Crystal record: GaAl2N2Sb (P21)

GaAl2N2Sb was derived from GaAl2N2As (P21; itself made from AlN by substitution) by replacing As by Sb.

Quantum ESPRESSO relaxed the cell in PBE, with GBRV 1.5 ultrasoft PBE pseudopotentials, cutoffs of 50 Ry for the orbitals and 400 Ry for the density, and Gaussian smearing of 0.02 eV. That geometry also served for the hybrid HSE06@PBE (GPAW) and LAK (VASP). A copy was also relaxed with the machine-learned potential PET-OMat-S.

Computing times, on virtual CPUs of a shared server
Method | k-points | One run
PBE (Quantum ESPRESSO) | 5×5×5 | 2.8 min on 4 CPUs
LAK (VASP) | 5×5×5 | not given
HSE06@PBE (GPAW) | 3×3×3 | not given
PET-OMat-S | n/a | under 1 s on 1 CPU
One run is the wall time to compute the 12-atom cell from scratch, at fixed geometry with those k-points, plus any analysis of its bands, orbitals and charges, which differs between methods.

The crystal is monoclinic (P21). Its primitive cell in POSCAR format:
GaAl2N2Sb
1.0
6.0405 0 0.0438
0 5.6259 0
-2.9828 0 5.3734
N Al Ga Sb
4 4 2 2
Direct
0.0274 0.6197 0.8657
0.3196 0.1076 0.8541
0.6804 0.6076 0.1459
0.9726 0.1197 0.1343
0.7787 0.587 0.5046
0.0642 0.9612 0.9107
0.9358 0.4612 0.0893
0.2213 0.087 0.4954
0.3461 0.463 0.9093
0.6539 0.963 0.0907
0.6737 0.1216 0.5011
0.3263 0.6216 0.4989

Ga has 3 N at 2.01 to 2.02 and 1 Sb at 2.62 Å.

Property | Method and value
Band gap (eV) | PBE gives 0.68, HSE06@PBE gives 1.17, LAK gives 1.04
Formation energy (eV/atom) | PBE gives −0.455, PET-OMat-S gives −0.484
Volume per atom (Å³) | PBE gives 15.28, PET-OMat-S gives 15.29
Bulk modulus (GPa) | PET-OMat-S gives 113
Harmonic-mean electron mass (m_e) | PBE gives 0.277, LAK gives 0.291

In PBE the gap is indirect; the valence edge is mainly Sb p.

At 0 K, PET-OMat-S finds no imaginary vibration at the zone centre.